Relaxed structures: In2Ga2S5Se

Films of In2Ga2S5Se with (100) faces were cut to different thicknesses. Each has the bulk's composition, and bare surfaces. Indices refer to the conventional cell of the ordered crystal (C2). The in-plane lattice was held at the bulk's, and all atoms relaxed.

In2Ga2S5Se (C2), relaxed in HSE06:
{"group": "C2", "cell": {"a": 11.166, "b": 6.426, "c": 6.9, "beta": 123.47}, "sites": [["Ga", "4c", 0.1015, 0.2468, 0.818], ["In", "4c", 0.111, 0.7572, 0.3118], ["S", "2a", 0, 0.4313, 0], ["S", "4c", 0.141, 0.1061, 0.5007], ["S", "4c", 0.1578, 0.9055, 0.9966], ["Se", "2b", 0, 0.5375, 0.5]]}

The (100) surface of In2Ga2S5Se (C2), 4.6 Å film, relaxed in HSE06:
10
Lattice="6.8996 0 0 0 6.4267 0 0 0 15.9334" pbc="T T F"
S 2.151 2.685 6.4
S 5.763 3.884 6.39
In 4.527 1.832 7.183
Ga 1.171 4.556 7.465
Se 6.54 0.221 7.967
S 3.091 5.996 7.967
Ga 5.01 4.556 8.468
In 1.654 1.832 8.75
S 4.03 2.685 9.533
S 0.418 3.884 9.543

The (100) surface of In2Ga2S5Se (C2), 4.6 Å film, relaxed in PBEsol:
10
Lattice="6.8788 0 0 0 6.4069 0 0 0 15.9334" pbc="T T F"
S 2.136 2.668 6.39
S 5.76 3.888 6.382
In 4.505 1.826 7.176
Ga 1.152 4.538 7.454
Se 6.521 0.222 7.967
S 3.081 5.971 7.967
Ga 5.01 4.538 8.479
In 1.657 1.826 8.757
S 4.026 2.668 9.544
S 0.402 3.888 9.552

The (100) surface of In2Ga2S5Se (C2), 4.6 Å film, relaxed in r2SCAN:
10
Lattice="6.9225 0 0 0 6.4361 0 0 0 15.9334" pbc="T T F"
S 2.149 2.699 6.395
S 5.774 3.887 6.383
In 4.532 1.828 7.179
Ga 1.164 4.562 7.466
Se 6.562 0.222 7.967
S 3.101 6.005 7.967
Ga 5.038 4.562 8.467
In 1.67 1.828 8.754
S 4.053 2.699 9.539
S 0.427 3.887 9.551

The (100) surface of In2Ga2S5Se (C2), 9.3 Å film, relaxed in HSE06:
20
Lattice="6.8996 0 0 0 6.4267 0 0 0 20.583" pbc="T T F"
S 5.152 3.878 5.868
S 1.362 2.321 6.187
Ga 0.069 3.959 7.134
In 3.54 2.768 7.238
S 1.551 5.548 7.521
Se 4.506 0.326 7.628
In 0.12 0.951 8.019
S 0.205 3.022 9.396
S 3.557 3.524 9.652
Ga 3.919 5.836 9.81
Ga 5.353 2.623 10.773
S 5.714 0.311 10.931
S 2.167 6.235 11.187
In 2.252 4.164 12.564
Se 4.766 3.54 12.955
S 0.821 2.335 13.062
In 5.732 5.981 13.345
Ga 2.303 0.746 13.449
S 1.01 5.534 14.396
S 4.119 0.665 14.715

The (100) surface of In2Ga2S5Se (C2), 9.3 Å film, relaxed in PBEsol:
20
Lattice="6.8788 0 0 0 6.4069 0 0 0 20.583" pbc="T T F"
S 5.18 3.898 5.957
S 1.375 2.309 6.265
Ga 0.112 3.953 7.24
In 3.567 2.74 7.303
Se 4.555 0.303 7.585
S 1.632 5.536 7.6
In 0.168 0.947 8.139
S 0.24 3.059 9.486
S 3.537 3.484 9.712
Ga 3.889 5.805 9.747
Ga 5.354 2.601 10.836
S 5.706 0.28 10.871
S 2.124 6.263 11.097
In 2.197 4.151 12.444
S 0.732 2.332 12.983
Se 4.688 3.507 12.998
Ga 2.252 0.75 13.343
In 5.677 5.943 13.28
S 0.989 5.513 14.318
S 4.064 0.695 14.626

The (100) surface of In2Ga2S5Se (C2), 9.3 Å film, relaxed in r2SCAN:
20
Lattice="6.9225 0 0 0 6.4361 0 0 0 20.583" pbc="T T F"
S 5.172 3.874 5.883
S 1.357 2.318 6.211
Ga 0.064 3.958 7.149
In 3.543 2.773 7.251
S 1.55 5.549 7.506
Se 4.535 0.331 7.623
In 0.132 0.948 8.076
S 0.195 3.057 9.428
S 3.562 3.527 9.67
Ga 3.939 5.846 9.792
Ga 5.364 2.628 10.791
S 5.74 0.309 10.913
S 2.185 6.275 11.155
In 2.248 4.166 12.507
Se 4.768 3.549 12.96
S 0.83 2.331 13.077
In 5.759 5.991 13.332
Ga 2.316 0.74 13.434
S 1.023 5.536 14.372
S 4.13 0.656 14.7

The (100) surface of In2Ga2S5Se (C2), 13.9 Å film, relaxed in HSE06:
30
Lattice="6.8996 0 0 0 6.4267 0 0 0 25.2326" pbc="T T F"
S 5.714 3.601 5.482
S 1.918 1.99 6.193
S 2.306 5.224 6.577
Ga 0.596 3.776 6.779
In 3.911 3.209 6.971
Se 5.45 0.353 7.567
In 1.111 0.491 7.952
S 0.164 3.723 9.147
S 3.961 3.494 9.528
Ga 5.433 5.422 9.479
S 1.606 0.586 10.318
In 1.957 4.655 10.606
Ga 4.784 2.108 11.396
S 4.874 6.318 11.462
Se 2.731 3.117 12.616
S 6.181 3.386 12.616
Ga 0.678 2.108 13.837
S 0.589 6.318 13.771
In 3.506 4.655 14.627
S 3.857 0.586 14.915
S 1.501 3.494 15.705
Ga 0.029 5.422 15.754
S 5.299 3.723 16.085
In 4.351 0.491 17.281
Se 0.012 0.353 17.666
In 1.552 3.209 18.261
Ga 4.867 3.776 18.454
S 3.156 5.224 18.656
S 3.544 1.99 19.04
S 6.648 3.601 19.75

The (100) surface of In2Ga2S5Se (C2), 13.9 Å film, relaxed in PBEsol:
30
Lattice="6.8788 0 0 0 6.4069 0 0 0 25.2326" pbc="T T F"
S 5.681 3.713 5.651
S 1.888 1.93 6.273
Ga 0.638 3.749 6.897
S 2.37 5.14 6.861
In 4.053 2.78 7.144
Se 5.382 0.328 7.476
In 1.088 0.448 8.074
S 6.844 3.699 9.224
Ga 5.173 5.424 9.44
S 3.713 3.56 9.564
S 1.624 0.618 10.436
In 1.56 4.644 10.883
Ga 4.805 2.266 11.236
S 4.991 0.046 11.425
Se 2.723 3.035 12.616
S 6.162 3.571 12.616
S 0.455 0.046 13.808
Ga 0.641 2.266 13.996
In 3.886 4.644 14.349
S 3.822 0.618 14.796
S 1.733 3.56 15.669
Ga 0.273 5.424 15.793
S 5.48 3.699 16.009
In 4.358 0.448 17.159
Se 0.064 0.328 17.757
In 1.393 2.78 18.089
Ga 4.808 3.749 18.336
S 3.076 5.14 18.372
S 3.558 1.93 18.96
S 6.644 3.713 19.581

The (100) surface of In2Ga2S5Se (C2), 13.9 Å film, relaxed in r2SCAN:
30
Lattice="6.9225 0 0 0 6.4361 0 0 0 25.2326" pbc="T T F"
S 5.744 3.632 5.509
S 1.91 1.984 6.187
S 2.329 5.216 6.622
Ga 0.613 3.778 6.794
In 3.939 3.153 6.99
Se 5.442 0.371 7.572
In 1.097 0.489 7.96
S 0.145 3.737 9.155
S 3.948 3.502 9.538
Ga 5.411 5.424 9.472
S 1.611 0.609 10.332
In 1.925 4.675 10.639
Ga 4.796 2.119 11.392
S 4.897 6.336 11.462
Se 2.74 3.102 12.616
S 6.202 3.39 12.616
Ga 0.684 2.119 13.841
S 0.584 6.336 13.771
In 3.555 4.675 14.594
S 3.87 0.609 14.901
S 1.533 3.502 15.695
Ga 0.07 5.424 15.76
S 5.336 3.737 16.078
In 4.384 0.489 17.272
Se 0.038 0.371 17.661
In 1.541 3.153 18.242
Ga 4.868 3.778 18.438
S 3.151 5.216 18.611
S 3.57 1.984 19.045
S 6.659 3.632 19.723

The (100) surface of In2Ga2S5Se (C2), 18.6 Å film, relaxed in HSE06:
40
Lattice="6.8996 0 0 0 6.4267 0 0 0 29.8822" pbc="T T F"
S 4.441 3.377 4.978
S 0.6 1.717 5.557
S 1.029 4.978 6.08
Ga 6.287 3.536 6.203
In 2.865 2.28 6.38
Se 4.096 6.339 6.831
In 6.651 0.189 7.302
S 2.296 3.19 8.642
S 5.685 3.564 8.669
Ga 3.857 4.954 8.807
S 0.29 0.442 9.763
Ga 2.353 1.436 10.2
In 0.219 4.473 10.525
S 3.782 6.223 10.652
Se 2.035 3.189 11.892
S 5.629 3.961 12.587
S 3.585 1.138 13.677
Ga 0.408 2.903 13.724
S 0.344 0.612 14.248
In 5.04 5.767 14.24
In 3.513 2.554 15.642
S 1.309 3.826 15.634
S 4.968 4.352 16.205
Ga 1.246 6.116 16.158
S 2.924 0.748 17.295
Se 6.518 6.402 17.99
S 4.771 3.01 19.23
In 1.435 1.259 19.358
Ga 6.2 4.649 19.683
S 1.363 3.655 20.12
Ga 4.696 1.741 21.075
S 2.868 0.35 21.213
S 6.257 6.404 21.24
In 1.902 3.402 22.58
Se 4.457 3.126 23.051
In 5.688 5.493 23.503
Ga 2.266 0.323 23.679
S 0.625 1.765 23.802
S 1.054 4.93 24.325
S 4.112 0.164 24.905

The (100) surface of In2Ga2S5Se (C2), 18.6 Å film, relaxed in PBEsol:
40
Lattice="6.8788 0 0 0 6.4069 0 0 0 29.8822" pbc="T T F"
S 4.507 3.433 5.194
S 0.643 1.768 5.722
S 1.127 5.015 6.363
Ga 6.339 3.58 6.467
In 2.922 2.284 6.559
Se 4.144 6.322 6.961
In 6.682 0.278 7.513
S 2.299 3.203 8.804
S 5.701 3.513 8.833
Ga 3.89 4.943 8.94
S 0.306 0.502 9.988
Ga 2.414 1.444 10.357
In 0.307 4.469 10.646
S 3.851 6.202 10.796
Se 2.141 3.208 12.052
S 5.61 3.832 12.612
S 3.617 1.111 13.661
Ga 0.426 2.8 13.766
S 0.437 0.474 14.13
In 5.058 5.69 14.221
In 3.469 2.487 15.661
S 1.212 3.677 15.752
Ga 1.223 6.003 16.117
S 4.91 4.314 16.221
S 2.917 0.628 17.271
Se 6.386 0.005 17.83
S 4.676 2.999 19.086
In 1.342 1.265 19.236
Ga 6.114 4.647 19.526
S 1.342 3.705 19.895
Ga 4.637 1.739 20.942
S 2.827 0.309 21.049
S 6.228 6.406 21.078
In 1.845 3.481 22.369
Se 4.383 3.118 22.922
In 5.605 5.487 23.323
Ga 2.189 0.376 23.415
S 0.521 1.812 23.52
S 1.006 4.972 24.161
S 4.02 0.23 24.688

The (100) surface of In2Ga2S5Se (C2), 18.6 Å film, relaxed in r2SCAN:
40
Lattice="6.9225 0 0 0 6.4361 0 0 0 29.8822" pbc="T T F"
S 4.503 3.415 5.053
S 0.624 1.763 5.625
S 1.056 5.015 6.172
Ga 6.335 3.573 6.308
In 2.892 2.344 6.443
Se 4.148 6.401 6.912
In 6.71 0.241 7.387
S 2.346 3.228 8.731
S 5.736 3.574 8.734
Ga 3.922 4.988 8.867
S 0.354 0.468 9.861
Ga 2.426 1.46 10.287
In 0.309 4.476 10.571
S 3.862 6.252 10.715
Se 2.122 3.202 11.989
S 5.679 3.857 12.573
S 3.665 1.109 13.686
Ga 0.434 2.811 13.741
S 0.407 0.497 14.177
In 5.077 5.689 14.193
In 3.504 2.471 15.689
S 1.252 3.715 15.705
Ga 1.225 6.029 16.141
S 4.917 4.327 16.196
S 2.902 0.639 17.309
Se 6.459 6.42 17.893
S 4.719 3.034 19.167
In 1.35 1.258 19.311
Ga 6.155 4.678 19.595
S 1.304 3.686 20.022
Ga 4.66 1.77 21.015
S 2.845 0.356 21.148
S 6.235 0.01 21.151
In 1.871 3.459 22.495
Se 4.433 3.182 22.971
In 5.689 5.562 23.439
Ga 2.246 0.355 23.574
S 0.603 1.797 23.71
S 1.034 4.981 24.257
S 4.078 0.197 24.829
